Relaxed structures: TaWMo2

The amount of Zr in TaWMo2 was varied, by putting it in place of one Ta atom in cells of 32 and 16 atoms. In each cell the atoms and the lattice relaxed.

TaWMo2 (P2/m), relaxed in PBEsol (VASP):
{"group": "P2/m", "cell": {"a": 2.758, "b": 4.458, "c": 5.261, "beta": 99.94}, "sites": [["Mo", "2m", 0.2462, 0, 0.2517], ["Ta", "1e", 0.5, 0.5, 0], ["W", "1f", 0, 0.5, 0.5]]}

Zr substituting for Ta in TaWMo2 (P2/m), 12.5% Zr, relaxed in PBEsol (VASP):
{"group": "C2/m", "cell": {"a": 13.905, "b": 8.919, "c": 8.269, "beta": 92.88}, "sites": [["Mo", "8j", 0.0313, 0.248, 0.1909], ["Mo", "8j", 0.0939, 0.25, 0.5611], ["Mo", "8j", 0.1567, 0.2494, 0.9391], ["Mo", "8j", 0.2184, 0.2501, 0.3112], ["Ta", "2a", 0, 0, 0], ["Ta", "4i", 0.1254, 0, 0.7494], ["Ta", "4i", 0.126, 0.5, 0.7483], ["Ta", "4i", 0.2498, 0, 0.4994], ["W", "4i", 0.0624, 0, 0.3747], ["W", "4i", 0.0627, 0.5, 0.3759], ["W", "4i", 0.1876, 0, 0.1248], ["W", "4i", 0.189, 0.5, 0.1266], ["Zr", "2b", 0, 0.5, 0]]}

Zr substituting for Ta in TaWMo2 (P2/m), 12.5% Zr, relaxed in PBE (CP2K):
{"group": "C2/m", "cell": {"a": 14.031, "b": 9.023, "c": 8.353, "beta": 92.86}, "sites": [["Mo", "8j", 0.0312, 0.2477, 0.1913], ["Mo", "8j", 0.094, 0.25, 0.561], ["Mo", "8j", 0.1567, 0.2493, 0.9392], ["Mo", "8j", 0.2185, 0.2501, 0.311], ["Ta", "2a", 0, 0, 0], ["Ta", "4i", 0.1254, 0, 0.7494], ["Ta", "4i", 0.1261, 0.5, 0.7481], ["Ta", "4i", 0.2498, 0, 0.4993], ["W", "4i", 0.0624, 0, 0.3747], ["W", "4i", 0.0627, 0.5, 0.3762], ["W", "4i", 0.1876, 0, 0.1247], ["W", "4i", 0.1893, 0.5, 0.1269], ["Zr", "2b", 0, 0.5, 0]]}

Zr substituting for Ta in TaWMo2 (P2/m), 25% Zr, relaxed in PBEsol (VASP):
{"group": "C2/m", "cell": {"a": 10.555, "b": 8.93, "c": 6.966, "beta": 128.39}, "sites": [["Mo", "8j", 0.061, 0.2491, 0.3741], ["Mo", "8j", 0.1907, 0.2484, 0.1273], ["Ta", "2a", 0, 0, 0], ["Ta", "4i", 0.2485, 0, 0.4971], ["W", "4i", 0.1242, 0, 0.7493], ["W", "4i", 0.1266, 0.5, 0.7483], ["Zr", "2b", 0, 0.5, 0]]}

Zr substituting for Ta in TaWMo2 (P2/m), 25% Zr, relaxed in r2SCAN (VASP):
{"group": "C2/m", "cell": {"a": 10.624, "b": 8.988, "c": 7.015, "beta": 128.35}, "sites": [["Mo", "8j", 0.0608, 0.2491, 0.3735], ["Mo", "8j", 0.1911, 0.2482, 0.1279], ["Ta", "2a", 0, 0, 0], ["Ta", "4i", 0.2482, 0, 0.4967], ["W", "4i", 0.1243, 0, 0.7493], ["W", "4i", 0.1269, 0.5, 0.7482], ["Zr", "2b", 0, 0.5, 0]]}

Zr substituting for Ta in TaWMo2 (P2/m), 25% Zr, relaxed in PBE (CP2K):
{"group": "C2/m", "cell": {"a": 10.662, "b": 9.033, "c": 7.031, "beta": 128.34}, "sites": [["Mo", "8j", 0.061, 0.2489, 0.3741], ["Mo", "8j", 0.1911, 0.2481, 0.1278], ["Ta", "2a", 0, 0, 0], ["Ta", "4i", 0.2482, 0, 0.4966], ["W", "4i", 0.1239, 0, 0.7491], ["W", "4i", 0.1268, 0.5, 0.7479], ["Zr", "2b", 0, 0.5, 0]]}
